Relaxed structures: BaZn2Al

One point defect at a time was put into BaZn2Al: Zn vacancy (site 1 of 2); Al-on-Zn antisite (site 1 of 2); Ba vacancy. The perfect cell has 32 atoms. Its lattice was held, and the atoms relaxed.

BaZn2Al (R3m), relaxed in PBEsol (VASP):
{"group": "R3m", "cell": {"a": 4.332, "c": 17.996}, "sites": [["Al", "3a", 0, 0, 0.1996], ["Ba", "3a", 0, 0, 0.0006], ["Zn", "3a", 0, 0, 0.4913], ["Zn", "3a", 0, 0, 0.8058]]}

A neutral Zn vacancy (site 1 of 2) in BaZn2Al (R3m), 32-atom cell, relaxed in r2SCAN (VASP):
{"group": "R3m", "cell": {"a": 8.725, "c": 36.759}, "sites": [["Al", "3a", 0, 0, 0.4024], ["Al", "3a", 0, 0, 0.9018], ["Al", "9b", 0.0008, 0.5004, 0.4002], ["Al", "9b", 0.1671, 0.3342, 0.2366], ["Ba", "3a", 0, 0, 0.5052], ["Ba", "3a", 0, 0, 0.9996], ["Ba", "9b", 0.1673, 0.3346, 0.3334], ["Ba", "9b", 0.1678, 0.3356, 0.8329], ["Zn", "3a", 0, 0, 0.0968], ["Zn", "3a", 0, 0, 0.2485], ["Zn", "3a", 0, 0, 0.7555], ["Zn", "9b", 0.0007, 0.5003, 0.0971], ["Zn", "9b", 0.0008, 0.5004, 0.7541], ["Zn", "9b", 0.0012, 0.5006, 0.5963], ["Zn", "9b", 0.0023, 0.5012, 0.2509]]}

A neutral Zn vacancy (site 1 of 2) in BaZn2Al (R3m), 32-atom cell, relaxed in PBEsol (VASP):
{"group": "R3m", "cell": {"a": 8.664, "c": 35.992}, "sites": [["Al", "3a", 0, 0, 0.4006], ["Al", "3a", 0, 0, 0.9014], ["Al", "9b", 0.0012, 0.5006, 0.3999], ["Al", "9b", 0.1676, 0.3352, 0.2355], ["Ba", "3a", 0, 0, 0.5038], ["Ba", "3a", 0, 0, 0.9995], ["Ba", "9b", 0.1675, 0.335, 0.8329], ["Ba", "9b", 0.1678, 0.3356, 0.3328], ["Zn", "3a", 0, 0, 0.097], ["Zn", "3a", 0, 0, 0.2489], ["Zn", "3a", 0, 0, 0.7565], ["Zn", "9b", 0.0002, 0.5001, 0.7548], ["Zn", "9b", 0.0006, 0.5003, 0.5969], ["Zn", "9b", 0.001, 0.5005, 0.0972], ["Zn", "9b", 0.0039, 0.502, 0.2523]]}

A neutral Al-on-Zn antisite (site 1 of 2) in BaZn2Al (R3m), 32-atom cell, relaxed in r2SCAN (VASP):
{"group": "R3m", "cell": {"a": 8.725, "c": 36.759}, "sites": [["Al", "3a", 0, 0, 0.4035], ["Al", "3a", 0, 0, 0.6025], ["Al", "3a", 0, 0, 0.9002], ["Al", "9b", 0.002, 0.501, 0.899], ["Al", "9b", 0.1668, 0.3336, 0.7342], ["Ba", "3a", 0, 0, 0.5019], ["Ba", "3a", 0, 0, 0.9992], ["Ba", "9b", 0.0013, 0.5006, 0], ["Ba", "9b", 0.1669, 0.3339, 0.8331], ["Zn", "3a", 0, 0, 0.0963], ["Zn", "3a", 0, 0, 0.257], ["Zn", "3a", 0, 0, 0.7547], ["Zn", "9b", 0.0009, 0.5004, 0.753], ["Zn", "9b", 0.0012, 0.5006, 0.2529], ["Zn", "9b", 0.1668, 0.3336, 0.9298], ["Zn", "9b", 0.1669, 0.3339, 0.4297]]}

A neutral Al-on-Zn antisite (site 1 of 2) in BaZn2Al (R3m), 32-atom cell, relaxed in PBEsol (VASP):
{"group": "R3m", "cell": {"a": 8.664, "c": 35.992}, "sites": [["Al", "3a", 0, 0, 0.4025], ["Al", "3a", 0, 0, 0.6032], ["Al", "3a", 0, 0, 0.8994], ["Al", "9b", 0.0001, 0.5, 0.4001], ["Al", "9b", 0.0024, 0.5012, 0.8986], ["Ba", "3a", 0, 0, 0.5015], ["Ba", "3a", 0, 0, 0.999], ["Ba", "9b", 0.0001, 0.5, 0.4994], ["Ba", "9b", 0.0028, 0.5014, 0.0001], ["Zn", "3a", 0, 0, 0.0966], ["Zn", "3a", 0, 0, 0.257], ["Zn", "3a", 0, 0, 0.7553], ["Zn", "9b", 0.0001, 0.5, 0.5969], ["Zn", "9b", 0.0008, 0.5004, 0.7536], ["Zn", "9b", 0.0012, 0.5006, 0.2529], ["Zn", "9b", 0.1668, 0.3336, 0.4305]]}

A neutral Ba vacancy in BaZn2Al (R3m), 32-atom cell, relaxed in r2SCAN (VASP):
{"group": "R3m", "cell": {"a": 8.725, "c": 36.759}, "sites": [["Al", "3a", 0, 0, 0.399], ["Al", "3a", 0, 0, 0.9317], ["Al", "9b", 0.0027, 0.5014, 0.8987], ["Al", "9b", 0.1676, 0.3351, 0.7362], ["Ba", "3a", 0, 0, 0.4989], ["Ba", "9b", 0.005, 0.5025, 0.5005], ["Ba", "9b", 0.1678, 0.3355, 0.3318], ["Zn", "3a", 0, 0, 0.0899], ["Zn", "3a", 0, 0, 0.2594], ["Zn", "3a", 0, 0, 0.5981], ["Zn", "3a", 0, 0, 0.7485], ["Zn", "9b", 0.0038, 0.5019, 0.2485], ["Zn", "9b", 0.1668, 0.3336, 0.4305], ["Zn", "9b", 0.1683, 0.3366, 0.0881], ["Zn", "9b", 0.1685, 0.337, 0.9274]]}

A neutral Ba vacancy in BaZn2Al (R3m), 32-atom cell, relaxed in PBEsol (VASP):
{"group": "R3m", "cell": {"a": 8.664, "c": 35.992}, "sites": [["Al", "3a", 0, 0, 0.3989], ["Al", "3a", 0, 0, 0.9386], ["Al", "9b", 0.0035, 0.5017, 0.8979], ["Al", "9b", 0.1688, 0.3376, 0.7343], ["Ba", "3a", 0, 0, 0.4987], ["Ba", "9b", 0.0068, 0.5034, 0.5], ["Ba", "9b", 0.1676, 0.3352, 0.3312], ["Zn", "3a", 0, 0, 0.0929], ["Zn", "3a", 0, 0, 0.2586], ["Zn", "3a", 0, 0, 0.5974], ["Zn", "3a", 0, 0, 0.7493], ["Zn", "9b", 0.0011, 0.5005, 0.2486], ["Zn", "9b", 0.1672, 0.3344, 0.4296], ["Zn", "9b", 0.1678, 0.3356, 0.0896], ["Zn", "9b", 0.1679, 0.3358, 0.9277]]}
